BaSr2Sn3O9 (Cmmm)

BaSr2Sn3O9 was built from BaSr2Ru3O9 (Cmmm; itself made from SrRuO3 by substitution) by replacing Ru by Sn.

We optimised the atoms and lattice with plane-wave PBE in VASP, keeping the symmetry. For comparison we relaxed it with the machine-learned potential MACE-MPA-0.

Computing times, on virtual CPUs of a shared server
Method | k-points | Work | Runs | Total CPU time
PBE (VASP) | 6×6×7 | 5 cells of 15 atoms, relaxed | 27 | 9.9 h
MACE-MPA-0 | n/a | 5 cells of 15 atoms, relaxed, some with phonons and elastic constants | 136 | 1.5 min
This crystal was computed as one of a series. A total includes any relaxation, mostly from another method's geometry, and further runs for band edges, spin states, other properties or references, whose cells and meshes can differ.

A machine-learned potential finds that this structure, once disturbed, distorts and gains at least 12 meV per atom.

data_BaSr2Sn3O9
_symmetry_space_group_name_H-M 'Cmmm'
_symmetry_Int_Tables_number 65
_cell_length_a 5.849
_cell_length_b 17.532
_cell_length_c 4.133
_cell_angle_alpha 90
_cell_angle_beta 90
_cell_angle_gamma 90
loop_
_atom_site_label
_atom_site_fract_x
_atom_site_fract_y
_atom_site_fract_z
O1 0.25 0.25 0
O2 0.2539 0.0851 0
O3 0 0.1702 0.5
O4 0 0.5 0.5
Sr1 0 0.3317 0.5
Sn1 0 0.1674 0
Sn2 0 0.5 0
Ba1 0 0 0.5

Sn has 6 O at 2.06 to 2.07 Å.

At 0 K, MACE-MPA-0 finds it unstable, with imaginary vibration at the zone centre (down to 83i cm⁻¹).

Property | PBE | MACE-MPA-0
Band gap (eV) | 0.77 | n/a
Formation energy (eV/atom) | −2.183 | −2.336
Volume per atom (Å³) | 14.13 | 14.13
Bulk modulus (GPa) | n/a | 137
Harmonic-mean electron mass (m_e) | 0.160 | n/a

In PBE the gap is indirect; the valence edge is mainly O p; the conduction edge is mainly Sn s and O s. Local-orbital PBE in the program SIESTA disagrees on the band gap, giving 0.26 eV.